Relaxed structures: Li4SSe

In Li4SSe, one S atom in 4 was replaced by N, P or Bi. All runs used one cell of 24 atoms, in which the atoms and the lattice relaxed.

Li4SSe (R-3m), relaxed in PBE (VASP):
{"group": "R-3m", "cell": {"a": 4.141, "c": 20.266}, "sites": [["Li", "6c", 0, 0, 0.128], ["Li", "6c", 0, 0, 0.3782], ["S", "3b", 0, 0, 0.5], ["Se", "3a", 0, 0, 0]]}

N substituting for S in Li4SSe (R-3m), 1 in 4, spin-polarized, relaxed in PBE (VASP):
{"group": "R-3m", "cell": {"a": 8.161, "c": 19.824}, "sites": [["Li", "6c", 0, 0, 0.1117], ["Li", "6c", 0, 0, 0.3695], ["Li", "18h", 0.0024, 0.5012, 0.879], ["Li", "18h", 0.0215, 0.5108, 0.6323], ["N", "3a", 0, 0, 0], ["S", "9e", 0, 0.5, 0], ["Se", "3b", 0, 0, 0.5], ["Se", "9d", 0, 0.5, 0.5]]}

P substituting for S in Li4SSe (R-3m), 1 in 4, spin-polarized, relaxed in PBE (VASP):
{"group": "R-3m", "cell": {"a": 8.347, "c": 20.219}, "sites": [["Li", "6c", 0, 0, 0.1252], ["Li", "6c", 0, 0, 0.372], ["Li", "18h", 0.0017, 0.5008, 0.1215], ["Li", "18h", 0.0039, 0.502, 0.3706], ["P", "3a", 0, 0, 0], ["S", "9e", 0, 0.5, 0], ["Se", "3b", 0, 0, 0.5], ["Se", "9d", 0, 0.5, 0.5]]}

Bi substituting for S in Li4SSe (R-3m), 1 in 4, spin-polarized, relaxed in PBE (VASP):
{"group": "R-3m", "cell": {"a": 8.508, "c": 20.513}, "sites": [["Bi", "3a", 0, 0, 0], ["Li", "6c", 0, 0, 0.1343], ["Li", "6c", 0, 0, 0.3742], ["Li", "18h", 0.005, 0.5025, 0.1219], ["Li", "18h", 0.0235, 0.5117, 0.3727], ["S", "9e", 0, 0.5, 0], ["Se", "3b", 0, 0, 0.5], ["Se", "9d", 0, 0.5, 0.5]]}
